Ta2WMo3 (Amm2)

The starting structure is that of Ta (Im-3m), with 1/2 of the Ta replaced by Mo and 1/6 of the Ta replaced by W in one ordered arrangement.

PBE: plane-wave DFT (GPAW), gave the structure
PET-MAD-S 1.6: machine-learned potential, relaxed for itself

Computing times, on virtual CPUs of a shared server
Method | k-points | One run
PBE (GPAW) | 12×9×9 | 2.6 min on 6 CPUs
r2SCAN (VASP) | 12×9×9 | not given
PET-MAD-S 1.6 | n/a | under 1 s on 1 CPU
One run is the wall time to compute the 6-atom cell from scratch, at fixed geometry with those k-points, plus any analysis of its bands, orbitals and charges, which differs between methods.

The density of states is a broadened average over interpolated bands, and can be 20% or more from the value at the Fermi level itself.

The crystal is orthorhombic, Amm2 (No. 38), with a = 3.206 Å, b = 4.589 Å, c = 13.505 Å. Its sites are Mo 2b (1/2, 0, 0.8356), 2b (1/2, 0, 0.4973), 2a (0, 0, 0.3363); Ta 2a (0, 0, 0.6664), 2b (1/2, 0, 0.1673); W 2a (0, 0, 0.9972).

Formation energy (eV/atom): PBE gives −0.080, PET-MAD-S 1.6 gives −0.063
Volume per atom (Å³): PBE gives 16.56, PET-MAD-S 1.6 gives 16.44
Bulk modulus (GPa): PET-MAD-S 1.6 gives 186
Density of states at E_F (states/eV per atom): PBE gives 0.51

It has no band gap in PBE, and the states at the Fermi level are mainly Mo d and Ta d. The force field EAM disagrees on the bulk modulus, giving 251 GPa.

At 0 K, PET-MAD-S 1.6 finds no imaginary vibration in a supercell of 24 atoms.